Trigonal Ag2TlPBr6 from first principles

This crystal was built from Li2TlSbBr6 (R-3) by replacing Sb by P, then replacing Li by Ag.

How was it computed?
Our DFT code relaxed the cell in r2SCAN, with our DFT code's soft PAW datasets, plane waves to 500 eV, Gaussian smearing of 0.02 eV. That geometry also served for the hybrid HSE06 (our DFT code). A copy was also relaxed with PBEsol (our DFT code).

Computing times, on virtual CPUs of a shared AMD EPYC server
Method | k-points | One run
r2SCAN (our DFT code) | 5×5×5 | 54 s on 1 CPU
PBEsol (our DFT code) | 5×5×5 | 26 s on 1 CPU
rSCAN (GPAW) | 5×5×5 | not given
HSE06 (our DFT code) | 3×3×3 | 33 s on 2 CPUs
DD-RSH-CAM (our DFT code) | 3×3×3 | 41 s on 2 CPUs
One run is the wall time to compute the 10-atom cell from scratch, at fixed geometry with those k-points, plus any analysis of its bands, orbitals and charges, which differs between methods. One run of DD-RSH-CAM (our DFT code) leaves out the run for its permittivity.

A machine-learned potential finds that this structure, once disturbed, distorts and gains at least 37 meV per atom. Spin-orbit coupling is left out of the properties listed below, though the crystal holds Tl. The formation energy's elemental references include the Br2 molecule and orthorhombic P.

Where are the atoms?
The crystal is trigonal (R-3). Its primitive cell in extended XYZ format, in Å:
10
Lattice="3.4926 6.0494 0 -3.4926 6.0494 0 0 -4.0329 7.4806" pbc="T T T"
Ag 0 8.066 3.747
Ag 0 0 3.733
Br 2.108 4.064 5.264
Br -2.108 4.001 2.217
Br -1.027 2.192 5.264
Br 1.027 5.874 2.217
Br -1.081 5.843 5.264
Br 1.081 2.223 2.217
P 0 4.033 3.74
Tl 0 0 0

What does the calculation predict?
Method | Band gap (eV) | Formation energy (eV/atom) | Volume per atom (Å³) | Bulk modulus (GPa)
r2SCAN | 2.17 | −0.569 | 31.61 | n/a
HSE06 | 2.60 | n/a | n/a | n/a
PBEsol | 1.82 | −0.493 | 30.04 | 13

In r2SCAN the gap is nearly direct; the valence edge is mainly Br p; the conduction edge is mainly P p and Br p.

What is known of its stability?
At 0 K, r2SCAN finds it unstable, with imaginary vibration at the zone centre (down to 36i cm⁻¹), though local-orbital PBEsol in the program SIESTA finds no imaginary vibration at the zone centre.